Trigonal C7Si5 from first principles

This crystal was modelled from Ge7Si5 (P3m1; itself made from Ge by substitution) by replacing Ge by C.

We optimised the atoms and lattice with plane-wave PBEsol in GPAW, keeping the symmetry. For comparison we relaxed it with the machine-learned potential SevenNet-l3i5.

Computing times, on virtual CPUs of a shared server
Method | k-points | One run
PBEsol (GPAW) | 11×11×2 | 1.7 min on 2 CPUs
SCAN (VASP) | 11×11×2 | not given
SevenNet-l3i5 | n/a | 1.8 s on 1 CPU
One run is the wall time to compute the 12-atom cell from scratch, at fixed geometry with those k-points, plus any analysis of its bands, orbitals and charges, which differs between methods.

An atom moved by 1.8 Å as the cell relaxed, so its bonds may not be those that it was built with. The cell's proportions changed by 48% as it relaxed. A machine-learned potential finds that this structure, once disturbed, distorts and gains at least 59 meV per atom. The density of states is a broadened average over interpolated bands, and can be 20% or more from the value at the Fermi level itself. The formation energy's elemental references include diamond-cubic C.

The crystal is trigonal, P3m1 (No. 156), with a = 2.603 Å, c = 19.067 Å. Its sites are Si 1b (1/3, 2/3, 0.1054), 1a (0, 0, 0.5571), 1b (1/3, 2/3, 0.6926), 1b (1/3, 2/3, 0.8177), 1a (0, 0, 0.9689); C 1a (0, 0, 0.2349), 1b (1/3, 2/3, 0.2091), 1a (0, 0, 0.3178), 1b (1/3, 2/3, 0.3447), 1a (0, 0, 0.4534), 1b (1/3, 2/3, 0.4277), 1a (0, 0, 0.8706).

At 0 K, SevenNet-l3i5 finds it unstable, with imaginary vibration at the zone centre (down to 41i cm⁻¹). In PBEsol it is unstable against its elements.

Property | Method and value
Formation energy (eV/atom) | PBEsol gives 0.414, SevenNet-l3i5 gives 0.443
Volume per atom (Å³) | PBEsol gives 9.32, SevenNet-l3i5 gives 9.62
Density of states within 0.4 eV of E_F (states/eV per atom) | PBEsol gives 0.18

It has no band gap in PBEsol, and the states at the Fermi level are mainly Si p and Si s. The tight-binding model GFN1-xTB disagrees on the volume per atom, giving 10.45 Å³.